Relaxed structures: TiCo3

In TiCo3, a fraction x of the Ti atoms was replaced by Ta. Every composition used one cell of 16 atoms with 4 of these sites, and the atoms and the lattice relaxed.

TiCo3 (I4/mmm), spin-polarized, relaxed in PBEsol:
{"group": "I4/mmm", "cell": {"a": 3.548, "c": 7.188}, "sites": [["Co", "2b", 0, 0, 0.5], ["Co", "4d", 0, 0.5, 0.25], ["Ti", "2a", 0, 0, 0]]}

TiCo3 (started in I4/mmm), spin-polarized, relaxed in r2SCAN (doubtful):
{"group": "Fmmm", "cell": {"a": 5.027, "b": 5.028, "c": 7.486}, "sites": [["Co", "4b", 0, 0, 0.5], ["Co", "8f", 0.25, 0.25, 0.25], ["Ti", "4a", 0, 0, 0]]}

TaTiCo6 (Cmmm), spin-polarized, relaxed in PBEsol:
{"group": "Cmmm", "cell": {"a": 5.052, "b": 7.239, "c": 5.052}, "sites": [["Co", "2b", 0, 0.5, 0], ["Co", "2d", 0, 0, 0.5], ["Co", "8m", 0.25, 0.25, 0.2549], ["Ta", "2a", 0, 0, 0], ["Ti", "2c", 0, 0.5, 0.5]]}

TaTiCo6 (Cmmm), spin-polarized, relaxed in r2SCAN (doubtful):
{"group": "Cmmm", "cell": {"a": 5.02, "b": 7.636, "c": 5.017}, "sites": [["Co", "2b", 0, 0.5, 0], ["Co", "2d", 0, 0, 0.5], ["Co", "8m", 0.25, 0.25, 0.2536], ["Ta", "2a", 0, 0, 0], ["Ti", "2c", 0, 0.5, 0.5]]}

Ta3TiCo12 (Immm), spin-polarized, relaxed in r2SCAN (doubtful):
{"group": "Immm", "cell": {"a": 5.054, "b": 7.565, "c": 10.104}, "sites": [["Co", "2a", 0, 0, 0], ["Co", "2c", 0, 0, 0.5], ["Co", "4j", 0, 0.5, 0.2482], ["Co", "16o", 0.248, 0.2513, 0.124], ["Ta", "2b", 0, 0.5, 0.5], ["Ta", "4i", 0, 0, 0.2497], ["Ti", "2d", 0, 0.5, 0]]}

TaCo3 (I4/mmm), spin-polarized, relaxed in PBEsol:
{"group": "I4/mmm", "cell": {"a": 3.6, "c": 7.265}, "sites": [["Co", "2b", 0, 0, 0.5], ["Co", "4d", 0, 0.5, 0.25], ["Ta", "2a", 0, 0, 0]]}
